Relaxed structures: MgTe

In MgTe, one Mg atom in 24 was replaced by P, Nb or Re. All runs used one cell of 48 atoms, in which the atoms and the lattice relaxed.

P substituting for Mg in MgTe (P63mc), 1 in 24, spin-polarized, relaxed in r2SCAN:
{"group": "R3", "cell": {"a": 15.834, "c": 22.474}, "sites": [["Mg", "3a", 0, 0, 0.4995], ["Mg", "3a", 0, 0, 0.8323], ["Mg", "9b", 0.0001, 0.4995, 0.1662], ["Mg", "9b", 0.0003, 0.1677, 0.9966], ["Mg", "9b", 0.0008, 0.6668, 0.9994], ["Mg", "9b", 0.1623, 0.0003, 0.3341], ["Mg", "9b", 0.165, 0.8316, 0.8338], ["Mg", "9b", 0.1651, 0.8317, 0.1685], ["Mg", "9b", 0.1666, 0.4999, 0.3329], ["P", "3a", 0, 0, 0.1433], ["Te", "3a", 0, 0, 0.2907], ["Te", "3a", 0, 0, 0.6249], ["Te", "3a", 0, 0, 0.9572], ["Te", "9b", 0.0002, 0.6672, 0.4579], ["Te", "9b", 0.0004, 0.1693, 0.122], ["Te", "9b", 0.0006, 0.5011, 0.291], ["Te", "9b", 0.001, 0.1678, 0.7914], ["Te", "9b", 0.0012, 0.4999, 0.9594], ["Te", "9b", 0.1664, 0.4984, 0.126], ["Te", "9b", 0.1674, 0.3352, 0.958]]}

P substituting for Mg in MgTe (P63mc), 1 in 24, spin-polarized, relaxed in PBEsol:
{"group": "R3", "cell": {"a": 15.777, "c": 22.299}, "sites": [["Mg", "3a", 0, 0, 0.4997], ["Mg", "3a", 0, 0, 0.8328], ["Mg", "9b", 0.0001, 0.5017, 0.5008], ["Mg", "9b", 0.0002, 0.1677, 0.9973], ["Mg", "9b", 0.0005, 0.4996, 0.1659], ["Mg", "9b", 0.0005, 0.6667, 0.9993], ["Mg", "9b", 0.1609, 0.0002, 0.333], ["Mg", "9b", 0.1655, 0.8315, 0.1683], ["Mg", "9b", 0.1665, 0.4999, 0.3331], ["P", "3a", 0, 0, 0.1423], ["Te", "3a", 0, 0, 0.2853], ["Te", "3a", 0, 0, 0.6253], ["Te", "3a", 0, 0, 0.9581], ["Te", "9b", 0.0002, 0.6671, 0.458], ["Te", "9b", 0.0003, 0.169, 0.1231], ["Te", "9b", 0.0007, 0.501, 0.2911], ["Te", "9b", 0.001, 0.1677, 0.7918], ["Te", "9b", 0.0013, 0.4998, 0.9597], ["Te", "9b", 0.167, 0.499, 0.1253], ["Te", "9b", 0.1674, 0.3354, 0.9587]]}

Nb substituting for Mg in MgTe (P63mc), 1 in 24, spin-polarized, relaxed in r2SCAN:
{"group": "R3", "cell": {"a": 15.892, "c": 22.297}, "sites": [["Mg", "3a", 0, 0, 0.4988], ["Mg", "3a", 0, 0, 0.8346], ["Mg", "9b", 0, 0.1661, 0.6663], ["Mg", "9b", 0.0003, 0.1659, 0.3305], ["Mg", "9b", 0.0006, 0.6668, 0.3323], ["Mg", "9b", 0.0008, 0.5, 0.1654], ["Mg", "9b", 0.0023, 0.5021, 0.4996], ["Mg", "9b", 0.1651, 0.4982, 0.666], ["Mg", "9b", 0.1676, 0.8312, 0.1657], ["Nb", "3a", 0, 0, 0.159], ["Te", "3a", 0, 0, 0.2862], ["Te", "3a", 0, 0, 0.6246], ["Te", "3a", 0, 0, 0.9611], ["Te", "9b", 0.0001, 0.5006, 0.625], ["Te", "9b", 0.0004, 0.6671, 0.4579], ["Te", "9b", 0.0007, 0.1659, 0.4565], ["Te", "9b", 0.0008, 0.5003, 0.2912], ["Te", "9b", 0.1616, 0.4949, 0.792], ["Te", "9b", 0.166, 0.0007, 0.7921], ["Te", "9b", 0.167, 0.3342, 0.2913]]}

Nb substituting for Mg in MgTe (P63mc), 1 in 24, spin-polarized, relaxed in PBEsol:
{"group": "R3", "cell": {"a": 15.839, "c": 22.116}, "sites": [["Mg", "3a", 0, 0, 0.169], ["Mg", "3a", 0, 0, 0.832], ["Mg", "9b", 0, 0.166, 0.9999], ["Mg", "9b", 0.0005, 0.1652, 0.6624], ["Mg", "9b", 0.001, 0.6668, 0.6655], ["Mg", "9b", 0.0012, 0.5, 0.4985], ["Mg", "9b", 0.0025, 0.5024, 0.8332], ["Mg", "9b", 0.1649, 0.4978, 0.0001], ["Mg", "9b", 0.1678, 0.8308, 0.4986], ["Nb", "3a", 0, 0, 0.4898], ["Te", "3a", 0, 0, 0.2961], ["Te", "3a", 0, 0, 0.6156], ["Te", "3a", 0, 0, 0.9581], ["Te", "9b", 0.0002, 0.5008, 0.959], ["Te", "9b", 0.0007, 0.6672, 0.7915], ["Te", "9b", 0.0008, 0.1656, 0.789], ["Te", "9b", 0.001, 0.5002, 0.6249], ["Te", "9b", 0.1628, 0.496, 0.1266], ["Te", "9b", 0.1659, 0.0008, 0.1261], ["Te", "9b", 0.167, 0.3346, 0.6246]]}

Re substituting for Mg in MgTe (P63mc), 1 in 24, spin-polarized, relaxed in r2SCAN:
{"group": "R3", "cell": {"a": 15.839, "c": 22.38}, "sites": [["Mg", "3a", 0, 0, 0.165], ["Mg", "3a", 0, 0, 0.8323], ["Mg", "9b", 0, 0.6666, 0.999], ["Mg", "9b", 0.0001, 0.1668, 0.9989], ["Mg", "9b", 0.001, 0.501, 0.1658], ["Mg", "9b", 0.166, 0, 0.3321], ["Mg", "9b", 0.1661, 0.4994, 0.3324], ["Mg", "9b", 0.1664, 0.3334, 0.8323], ["Mg", "9b", 0.1667, 0.8325, 0.1658], ["Re", "3a", 0, 0, 0.5009], ["Te", "3a", 0, 0, 0.2901], ["Te", "3a", 0, 0, 0.6243], ["Te", "3a", 0, 0, 0.9576], ["Te", "9b", 0.0001, 0.5001, 0.2909], ["Te", "9b", 0.0002, 0.5, 0.9577], ["Te", "9b", 0.0003, 0.6669, 0.7909], ["Te", "9b", 0.0006, 0.1675, 0.1242], ["Te", "9b", 0.1643, 0, 0.4579], ["Te", "9b", 0.1667, 0.4994, 0.4577], ["Te", "9b", 0.1668, 0.3335, 0.9576]]}

Re substituting for Mg in MgTe (P63mc), 1 in 24, spin-polarized, relaxed in PBEsol:
{"group": "R3", "cell": {"a": 15.774, "c": 22.235}, "sites": [["Mg", "3a", 0, 0, 0.1648], ["Mg", "3a", 0, 0, 0.8323], ["Mg", "9b", 0, 0.6667, 0.6655], ["Mg", "9b", 0, 0.1668, 0.6655], ["Mg", "9b", 0.0016, 0.5012, 0.1655], ["Mg", "9b", 0.1658, 0, 0.3324], ["Mg", "9b", 0.1664, 0.3334, 0.8322], ["Mg", "9b", 0.1664, 0.4997, 0.6655], ["Mg", "9b", 0.1671, 0.8323, 0.1658], ["Re", "3a", 0, 0, 0.5005], ["Te", "3a", 0, 0, 0.2902], ["Te", "3a", 0, 0, 0.6223], ["Te", "3a", 0, 0, 0.9578], ["Te", "9b", 0.0001, 0.4999, 0.958], ["Te", "9b", 0.0002, 0.5001, 0.2909], ["Te", "9b", 0.0002, 0.6668, 0.791], ["Te", "9b", 0.0008, 0.1678, 0.1243], ["Te", "9b", 0.1617, 0.0001, 0.4586], ["Te", "9b", 0.1667, 0.4993, 0.4577], ["Te", "9b", 0.1668, 0.3337, 0.9578]]}
